Relaxed structures: GaAs

The outermost plane of As on both faces of a (10-10) film of GaAs was replaced by N, P or Sb. The film has 12 atoms in its cell. They relaxed, at the in-plane lattice that an earlier step gave it.

A (10-10) film of GaAs, about 10 Å thick, relaxed in LDA (Quantum ESPRESSO):
12
Lattice="3.9686 0 0 0 6.5435 0 0 0 21.0196" pbc="T T F"
As 1.984 4.019 6.278
Ga 1.984 6.234 7.049
As 0 0.926 7.648
Ga 0 3.43 7.575
As 0 4.157 9.914
Ga 0 0.065 9.971
Ga 1.984 3.337 11.048
As 1.984 0.885 11.105
Ga 1.984 0.159 13.444
As 1.984 4.198 13.372
Ga 0 2.962 13.971
As 0 0.747 14.742

A (10-10) film of GaAs, about 10 Å thick, with N for the outermost As, relaxed in LDA (Quantum ESPRESSO):
12
Lattice="3.9686 0 0 0 6.5435 0 0 0 21.5345" pbc="T T F"
N 1.984 4.141 7.548
Ga 1.984 5.972 7.501
As 0 0.846 7.78
Ga 0 3.5 7.902
Ga 0 0.149 10.162
As 0 4.224 10.247
As 1.984 0.952 11.287
Ga 1.984 3.421 11.373
Ga 1.984 0.228 13.633
As 1.984 4.118 13.755
N 0 0.869 13.987
Ga 0 2.7 14.033

A (10-10) film of GaAs, about 10 Å thick, with P for the outermost As, relaxed in LDA (Quantum ESPRESSO):
12
Lattice="3.9686 0 0 0 6.5435 0 0 0 21.5345" pbc="T T F"
P 1.984 4.051 6.704
Ga 1.984 6.206 7.334
Ga 0 3.432 7.84
As 0 0.918 7.882
Ga 0 0.069 10.215
As 0 4.155 10.184
Ga 1.984 3.341 11.319
As 1.984 0.884 11.351
Ga 1.984 0.161 13.694
As 1.984 4.19 13.653
Ga 0 2.934 14.2
P 0 0.78 14.83

A (10-10) film of GaAs, about 10 Å thick, with Sb for the outermost As, relaxed in LDA (Quantum ESPRESSO):
12
Lattice="3.9686 0 0 0 6.5435 0 0 0 21.5345" pbc="T T F"
Sb 1.984 3.969 6.261
Ga 1.984 6.302 7.241
Ga 0 3.415 7.823
As 0 0.936 7.948
As 0 4.155 10.15
Ga 0 0.056 10.253
Ga 1.984 3.328 11.281
As 1.984 0.884 11.384
As 1.984 4.207 13.587
Ga 1.984 0.143 13.711
Ga 0 3.03 14.294
Sb 0 0.697 15.273
